Crystal record: CaLu2O4 (Cmcm)

This crystal was built from CaSc2O4 (Cmcm) by replacing Sc by Lu.

Method
The geometry is from r2SCAN (our DFT code, 500 eV cutoff) under symmetry constraints. Single-point runs followed with the hybrid HSE06 (our DFT code).

Computing times, on virtual CPUs of a shared AMD EPYC server
Method | k-points | One run
r2SCAN (our DFT code) | 8×8×3 | 73 s on 1 CPU
OFR2 (VASP) | 8×8×3 | not given
r2SCAN+D3(BJ) (our DFT code) | 8×8×3 | 46 s on 1 CPU
HSE06 (our DFT code) | 5×5×2 | 73 s on 2 CPUs
DD-PBE0+SOC (our DFT code) | 5×5×2 | 3 min on 8 CPUs
One run is the wall time to compute the 14-atom cell from scratch, at fixed geometry with those k-points, plus any analysis of its bands, orbitals and charges, which differs between methods. One run of DD-PBE0+SOC (our DFT code) leaves out the run for its permittivity.

For the thermal conductivity, force constants were fitted to randomly displaced supercells, with k-meshes of their own, for the phonons' Boltzmann equation with three-phonon, four-phonon and isotope scattering. The crystal is perfect, ordered and at its 0 K volume, and conduction and scattering by electrons are left out. With r2SCAN or PBEsol, half of about 90 measured crystals came within a fifth and nine in ten within a factor of 2, not counting the softest and most anharmonic, for which no value is given. Heat that tunnels between modes is added, by Wigner's formula. A learned potential lacks long-range dipole forces, and is typically 10 to 25% from DFT.

Structure
data_CaLu2O4
_symmetry_space_group_name_H-M 'Cmcm'
_symmetry_Int_Tables_number 63
_cell_length_a 3.232
_cell_length_b 10.743
_cell_length_c 10.744
_cell_angle_alpha 90
_cell_angle_beta 90
_cell_angle_gamma 90
loop_
_atom_site_label
_atom_site_fract_x
_atom_site_fract_y
_atom_site_fract_z
O1 0 0 0
O2 0 0.5378 0.25
O3 0 0.2669 0.1127
Ca1 0 0.1128 0.75
Lu1 0 0.6325 0.074

Properties
Method | Band gap (eV) | Formation energy (eV/atom) | Volume per atom (Å³) | Mean lattice thermal conductivity at 300 K (W/(m K))
r2SCAN | 3.48 | −3.640 | 13.32 | 7.00
HSE06 | 4.76 | n/a | n/a | n/a

In r2SCAN the gap is indirect; the valence edge is mainly O p and Lu f; the conduction edge is mainly Lu d. The machine-learned potential PET-OMAD-S disagrees on the mean lattice thermal conductivity at 300 K, giving 2.15 W/(m K).

Stability
At 0 K, r2SCAN finds no imaginary vibration at the zone centre.